Cubic Dy3Fe12Pd8Si6 from first principles

The starting structure is that of Ce3Pd20Ge6 (Fm-3m), with Ce replaced by Dy, the Pd on one of its sites replaced by Fe, and Ge replaced by Si.

VASP relaxed the atoms and the lattice in PBE, with PBE PAW potentials (Si, Fe_pv, Pd, Dy_3), a 520 eV cutoff, Gaussian smearing of 0.1 eV and 4×4×4 k-points along the computed cell's own vectors. The spins are collinear and spin–orbit coupling is left out, so no moment has an orbital part. An atom's moment is the part within a sphere round it, so the atoms' moments needn't add up to the cell's. In a test, such moments on V to Ni lay typically 0.2 to 0.4 μB from measured ordered moments. In a test, a search of spin orders like the one below ended with antiparallel spins for three in four known antiferromagnets, and with parallel ones for seven in eight ferromagnets.

Computing times, on virtual CPUs of a shared Intel Xeon server
Method | k-points | Work | Runs | Total CPU time
PBE (VASP) | 4×4×4 | 1 cell of 29 atoms, relaxed | 4 | 6.9 h
A total includes any relaxation, mostly from another method's geometry, and further runs for band edges, spin states, other properties or references, whose cells and meshes can differ.

The 4f electrons of Dy are frozen in the core, as in Dy³⁺, so no computed moment includes theirs. By Hund's rules the free ion has 10 μB, from spin and orbit together, and a crystal's field can lower that. The PBE formation energy is against the pure elements, each relaxed by the same method, and has no fitted corrections. In a test on known compounds, such values lay typically 0.05 eV per atom from measured enthalpies, and over 0.18 in one case of ten. It doesn't show whether the crystal is stable against other compounds.

The crystal is cubic (Fm-3m). Its 29-atom cell in extended XYZ format, in Å:
29
Lattice="0 5.978 5.978 5.978 0 5.978 5.978 5.978 0" pbc="T T T"
Si 5.978 3.099 5.978
Si 5.978 5.978 3.099
Si 8.857 5.978 5.978
Si 5.978 8.857 5.978
Si 3.099 5.978 5.978
Si 5.978 5.978 8.857
Fe 3.852 2.126 5.978
Fe 0 2.126 2.126
Fe 5.978 3.852 2.126
Fe 2.126 0 2.126
Fe 2.126 2.126 0
Fe 3.852 0 3.852
Fe 3.852 3.852 0
Fe 2.126 5.978 3.852
Fe 2.126 3.852 5.978
Fe 0 3.852 3.852
Fe 5.978 2.126 3.852
Fe 3.852 5.978 2.126
Pd 4.56 7.396 7.396
Pd 4.56 4.56 4.56
Pd 7.396 4.56 4.56
Pd 7.396 7.396 7.396
Pd 4.56 7.396 4.56
Pd 4.56 4.56 7.396
Pd 7.396 4.56 7.396
Pd 7.396 7.396 4.56
Dy 0 0 0
Dy 2.989 2.989 2.989
Dy 8.967 8.967 8.967

Spin moments in μB, without the 4f electrons of Dy, in the same order of atoms:
PBE: −0.08 −0.08 −0.08 −0.08 −0.08 −0.08 2.33 2.33 2.33 2.33 2.33 2.33 2.33 2.33 2.33 2.33 2.33 2.33 0.02 0.02 0.02 0.02 0.02 0.02 0.02 0.02 −0.15 −0.24 −0.24

Property | Method and value
Net spin moment of the 29-atom cell, without the 4f electrons of Dy | PBE gives 26.69 μB
Formation energy | PBE gives −0.348 eV/atom
Volume | PBE gives 14.73 Å³ per atom

In PBE the state given has parallel spins, and no gap or one of under 0.1 eV. Its spins started with sizes of 3 μB on Fe. The crystal was first relaxed from a start with parallel spins, and two other patterns of signs were then tried at that geometry. The first state is the one given. The nearest other had antiparallel spins that don't cancel, with a net moment of 18.39 μB for this cell, and lay 53 meV per atom of Fe above it. An order that wasn't tried may lie lower. The relaxation kept the symmetry of the atoms and their starting spins. Any distortions of under 0.02 Å were then averaged out.